Crystal record: DyNi2Ge (Pnma)

The starting structure is that of PrPd2Ge (Pnma), with Pr replaced by Dy, and Pd replaced by Ni.

Method
VASP relaxed the atoms and the lattice in PBE, with PBE PAW potentials (Ni_pv, Ge_d, Dy_3), a 520 eV cutoff, Gaussian smearing of 0.1 eV and 4×4×5 k-points along the computed cell's own vectors. The spins are collinear and spin–orbit coupling is left out, so no moment has an orbital part. An atom's moment is the part within a sphere round it, so the atoms' moments needn't add up to the cell's.

Computing times, on virtual CPUs of a shared Intel Xeon server
Method | k-points | Work | Runs | Total CPU time
PBE (VASP) | 4×4×5 | 1 cell of 16 atoms, relaxed | 5 | 3.1 h
A total includes any relaxation, mostly from another method's geometry, and further runs for band edges, spin states, other properties or references, whose cells and meshes can differ.

The 4f electrons of Dy are frozen in the core, as in Dy³⁺, so no computed moment includes theirs. By Hund's rules the free ion has 10 μB, from spin and orbit together, and a crystal's field can lower that. The PBE formation energy is against the pure elements, each relaxed by the same method, and has no fitted corrections. In a test on known compounds, such values lay typically 0.05 eV per atom from measured enthalpies, and over 0.18 in one case of ten. It doesn't show whether the crystal is stable against other compounds.

Structure
The crystal is orthorhombic, Pnma (No. 62), with a = 7.122 Å, b = 6.492 Å, c = 5.499 Å. These and the sites are of the conventional cell, and the computed one has 16 atoms.

Element | Site | Position | Spin moment in PBE, without the 4f electrons of Dy (μB)
Ni | 8d | 0.3263, 0.0570, 0.4163 | 0.00
Ge | 4c | 0.1235, 1/4, 0.1537 | 0.00
Dy | 4c | 0.0306, 3/4, 0.3459 | 0.00

Results
Property | Method and value
Net spin moment of the 16-atom cell, without the 4f electrons of Dy | PBE gives 0.00 μB
Formation energy | PBE gives −0.631 eV/atom
Volume | PBE gives 15.89 Å³ per atom

In PBE the state given has no atom with a moment of 0.1 μB or more, and no gap or one of under 0.1 eV. Its spins started with sizes of 1.5 μB on Ni. The crystal was first relaxed from a start with parallel spins, and two other patterns of signs were then tried at that geometry. Both ended with much the same moments as the first. An order that wasn't tried may lie lower. The relaxation kept the symmetry of the atoms and their starting spins. Any distortions of under 0.02 Å were then averaged out.